Relaxed structures: Mg2CdZn2Se5

One point defect at a time was put into Mg2CdZn2Se5: Mg vacancy (site 2 of 2); Zn-on-Se antisite (next to 1 Cd and 3 Mg); Se vacancy (next to 4 Mg). The perfect cell has 30 atoms. Its lattice was held, and the atoms relaxed.

Mg2CdZn2Se5 (P1), relaxed in PBEsol:
30
Lattice="-6.1851 3.5708 0.0006 0.0001 7.1418 -0.0006 2.0641 -1.1889 -16.9467" pbc="T T T"
Cd -4.121 2.382 -16.87
Cd 0.002 2.382 -16.871
Cd -2.059 5.952 -16.871
Se -2.059 1.191 -15.847
Se -4.121 4.762 -15.847
Se 0.002 4.762 -15.848
Zn -2.06 1.191 -13.411
Zn -4.122 4.762 -13.411
Zn 0.002 4.762 -13.412
Se 0.002 0.001 -12.682
Se -2.06 3.572 -12.682
Se -4.122 7.143 -12.682
Zn 0.002 0.001 -10.241
Zn -2.06 3.572 -10.241
Zn -4.121 7.143 -10.241
Se -4.121 2.381 -9.491
Se 0.002 2.382 -9.492
Se -2.06 5.952 -9.492
Mg -4.123 2.382 -6.916
Mg 0 2.382 -6.916
Mg -2.061 5.953 -6.916
Se -2.061 1.191 -6.005
Se -4.123 4.762 -6.005
Se 0 4.762 -6.005
Mg -2.061 1.19 -3.436
Mg -4.123 4.761 -3.436
Mg 0.001 4.761 -3.437
Se 0.001 0 -2.541
Se -2.061 3.571 -2.541
Se -4.122 7.142 -2.541

Mg2CdZn2Se5 (started in P1), relaxed in r2SCAN:
{"group": "Cm", "cell": {"a": 7.178, "b": 4.144, "c": 17.185, "beta": 98.0}, "sites": [["Cd", "2a", 0.0013, 0, 0.0037], ["Mg", "2a", 0.0989, 0.5, 0.7966], ["Mg", "2a", 0.1974, 0, 0.5926], ["Se", "2a", 0.0484, 0.5, 0.6454], ["Se", "2a", 0.1471, 0, 0.4412], ["Se", "2a", 0.2507, 0.5, 0.2522], ["Se", "2a", 0.355, 0, 0.0648], ["Se", "2a", 0.4496, 0.5, 0.8485], ["Zn", "2a", 0.2988, 0.5, 0.3963], ["Zn", "2a", 0.4029, 0, 0.2087]]}

A neutral Mg vacancy (site 2 of 2) in Mg2CdZn2Se5 (P1), 30-atom cell, spin-polarized, relaxed in PBEsol:
29
Lattice="-6.1851 3.5708 0.0006 0.0001 7.1418 -0.0006 2.0641 -1.1889 -16.9467" pbc="T T T"
Cd -0.002 2.384 -16.904
Cd -2.055 5.955 -16.911
Cd -4.121 9.519 -16.912
Se -4.118 4.761 -15.842
Se 0.003 4.765 -15.832
Se -2.061 8.331 -15.832
Zn -2.061 1.193 -13.381
Zn -4.123 4.764 -13.389
Zn 0.001 4.763 -13.382
Se 0.002 0.009 -12.648
Se -2.057 3.571 -12.649
Se -4.128 7.14 -12.649
Zn 0 0.046 -10.159
Zn -2.026 3.553 -10.161
Zn -4.161 7.123 -10.159
Se -4.123 2.383 -9.478
Se -2.061 5.954 -9.479
Se -0.001 2.384 -9.405
Mg -4.123 2.383 -6.856
Mg -2.063 5.951 -6.857
Se -1.909 1.278 -6.082
Se 0.001 4.586 -6.083
Se -4.276 4.85 -6.08
Mg -2.041 1.199 -3.532
Mg 0.003 4.737 -3.533
Mg -4.136 4.768 -3.532
Se -2.07 3.575 -2.558
Se -4.107 7.146 -2.564
Se 0.004 7.124 -2.565

A neutral Mg vacancy (site 2 of 2) in Mg2CdZn2Se5 (P1), 30-atom cell, spin-polarized, relaxed in r2SCAN (doubtful):
29
Lattice="-6.216 3.5888 0 0 7.1776 0 2.0721 -1.1962 -17.0179" pbc="T T T"
Cd -0.004 2.395 -16.978
Cd -2.07 5.984 -16.989
Cd -4.145 9.567 -16.989
Se -4.142 4.784 -15.906
Se 0 4.79 -15.898
Se -2.077 8.372 -15.898
Zn -4.145 4.786 -13.455
Zn -2.074 1.197 -13.447
Zn -0.002 4.786 -13.448
Se 0 0.01 -12.699
Se -2.068 3.586 -12.7
Se -4.153 7.173 -12.699
Zn -2.083 3.595 -10.215
Zn -4.136 7.183 -10.212
Zn -0.001 7.168 -10.212
Se -4.145 2.393 -9.491
Se -0.002 2.394 -9.542
Se -2.073 5.982 -9.491
Mg -4.143 2.394 -6.876
Mg -2.073 5.98 -6.876
Se -1.982 1.247 -6.081
Se 0.001 4.681 -6.081
Se -4.234 4.837 -6.079
Mg -2.049 1.207 -3.53
Mg -4.158 4.793 -3.53
Mg 0.002 4.759 -3.53
Se -2.081 3.594 -2.581
Se -4.127 7.183 -2.59
Se 0.004 7.161 -2.59

A neutral Zn-on-Se antisite (next to 1 Cd and 3 Mg) in Mg2CdZn2Se5 (P1), 30-atom cell, spin-polarized, relaxed in PBEsol:
30
Lattice="-6.1851 3.5708 0.0006 0.0001 7.1418 -0.0006 2.0641 -1.1889 -16.9467" pbc="T T T"
Cd -0.003 2.381 -16.868
Cd -2.064 5.952 -16.868
Cd -4.129 9.523 -16.673
Se -0.044 4.737 -15.797
Se -4.126 4.809 -15.797
Se -2.024 8.31 -15.799
Zn -4.124 4.784 -13.372
Zn -0.02 4.751 -13.371
Zn -2.044 8.322 -13.373
Se -2.076 3.564 -12.668
Se 0.013 7.135 -12.671
Se -4.124 7.159 -12.668
Zn 0.005 -0.001 -10.245
Zn -2.065 3.569 -10.242
Zn -4.122 7.147 -10.242
Se -4.123 2.382 -9.506
Se 0.001 2.381 -9.521
Se -2.059 5.953 -9.522
Mg -4.125 2.384 -6.959
Mg 0 2.378 -6.972
Mg -2.055 5.958 -6.973
Se -2.062 1.194 -6.072
Se -4.117 4.769 -6.08
Se -0.001 4.757 -6.077
Mg -2.077 1.201 -3.531
Mg 0.007 4.734 -3.538
Mg -4.091 4.774 -3.542
Se -2.055 3.571 -2.553
Se -4.118 7.139 -2.553
Zn 0.014 0 -2.279

A neutral Se vacancy (next to 4 Mg) in Mg2CdZn2Se5 (P1), 30-atom cell, relaxed in PBEsol:
29
Lattice="-6.1851 3.5708 0.0006 0.0001 7.1418 -0.0006 2.0641 -1.1889 -16.9467" pbc="T T T"
Cd 0.03 2.4 -16.929
Cd 2.062 5.919 -16.929
Cd -2.083 5.966 -16.926
Se -2.039 1.203 -15.875
Se -4.121 4.739 -15.875
Se -0.015 4.772 -15.863
Zn -2.058 1.192 -13.417
Zn -4.121 4.76 -13.417
Zn -0.001 4.764 -13.402
Se -4.116 7.14 -12.654
Se 0.002 0.008 -12.644
Se -2.066 3.568 -12.644
Zn 0.003 0 -10.181
Zn -2.059 3.571 -10.181
Zn -4.121 7.142 -10.189
Se 0.004 2.402 -9.396
Se -2.042 5.942 -9.397
Se -4.139 9.511 -9.396
Mg 0.002 2.63 -6.789
Mg -1.848 5.829 -6.79
Mg -4.337 9.398 -6.789
Se -2.06 1.192 -6.037
Se -4.123 4.761 -6.037
Mg 0 4.762 -3.768
Mg -2.063 1.192 -3.461
Mg -4.125 4.763 -3.461
Se -2.008 3.605 -2.626
Se -0.001 7.08 -2.627
Se -4.179 7.175 -2.625

A neutral Se vacancy (next to 4 Mg) in Mg2CdZn2Se5 (P1), 30-atom cell, relaxed in r2SCAN:
29
Lattice="-6.216 3.5888 0 0 7.1776 0 2.0721 -1.1962 -17.0179" pbc="T T T"
Cd 0.026 2.409 -17.007
Cd -2.094 5.994 -17.005
Cd 2.071 5.951 -17.007
Se -2.054 1.206 -15.939
Se -4.144 4.764 -15.939
Se -0.015 4.794 -15.929
Zn -2.07 1.197 -13.471
Zn -4.144 4.783 -13.471
Zn -0.003 4.787 -13.457
Se 0 0.007 -12.693
Se -2.078 3.585 -12.693
Se -4.139 7.175 -12.701
Zn 0.001 0 -10.22
Zn -2.072 3.588 -10.22
Zn -4.144 7.177 -10.226
Se 0.002 2.414 -9.424
Se -2.054 5.971 -9.425
Se -4.162 9.558 -9.424
Mg 0 2.62 -6.818
Mg -1.877 5.869 -6.819
Mg -4.341 9.456 -6.818
Se -2.072 1.197 -6.059
Se -4.145 4.785 -6.059
Mg 0 4.785 -3.769
Mg -2.073 1.197 -3.483
Mg -4.145 4.786 -3.483
Se -2.025 3.618 -2.657
Se -0.001 7.123 -2.657
Se -4.193 7.206 -2.655
